Computed properties of Ti2SiGeO8 (Immm)

Ti2SiGeO8 was modelled from TiGeO4 (Cmmm; itself made from TiO2 by substitution) by replacing 50% of the Ge by Si in an ordered pattern.

The geometry is from r2SCAN (our DFT code, 500 eV cutoff) under symmetry constraints. Single-point runs followed with the hybrid HSE06 (VASP). Values from PBEsol (our DFT code) and the machine-learned potential SevenNet-l3i5 follow a separate relaxation.

Computing times, on virtual CPUs of a shared Intel Xeon (Granite Rapids) server
Method | k-points | One run
r2SCAN (our DFT code) | 6×6×6 | 1.8 min on 1 CPU
PBEsol (our DFT code) | 6×6×6 | 69 s on 1 CPU
r2SCAN+D3(BJ)-ATM (our DFT code) | 6×6×6 | 38 s on 1 CPU
HSE06 (VASP) | 4×4×4 | not given
SevenNet-l3i5 | n/a | 1 s on 1 CPU
One run is the wall time to compute the 12-atom cell from scratch, at fixed geometry with those k-points, plus any analysis of its bands, orbitals and charges, which differs between methods.

A static permittivity above about 25 can be sensitive to the pseudopotential for Ti. Programs then differ by 10 to 40%, and two that agree can share an error.

Orthorhombic, Immm (No. 71), with a = 5.688 Å, b = 6.306 Å, c = 6.344 Å
O 4g (0, 0.297, 0), 4h (0, 0.207, 1/2), 8m (0.263, 0, 0.186)
Ti 4f (0.249, 0, 1/2)
Si 2b (1/2, 0, 0)
Ge 2a (0, 0, 0)

Ti has 6 O at 1.92 to 1.99 Å; Si has 6 O at 1.79 to 1.85 Å; Ge has 6 O at 1.87 to 1.91 Å.

At 0 K, r2SCAN finds no imaginary vibration at the zone centre.

Property | Method and value
Band gap (eV) | r2SCAN gives 1.62, HSE06 gives 2.80, PBEsol gives 1.18
Formation energy (eV/atom) | r2SCAN gives −2.795, PBEsol gives −2.660, SevenNet-l3i5 gives −2.540
Volume per atom (Å³) | r2SCAN gives 9.48, PBEsol gives 9.50, SevenNet-l3i5 gives 9.78
Mean static permittivity | r2SCAN gives 53.0
Bulk modulus (GPa) | PBEsol gives 240, SevenNet-l3i5 gives 221
Harmonic-mean electron mass (m_e) | r2SCAN gives 0.755, PBEsol gives 0.661
Harmonic-mean hole mass (m_e) | r2SCAN gives 1.68, PBEsol gives 1.70

In r2SCAN the gap is direct in this ordered cell; the valence edge is mainly O p; the conduction edge is mainly Ti d.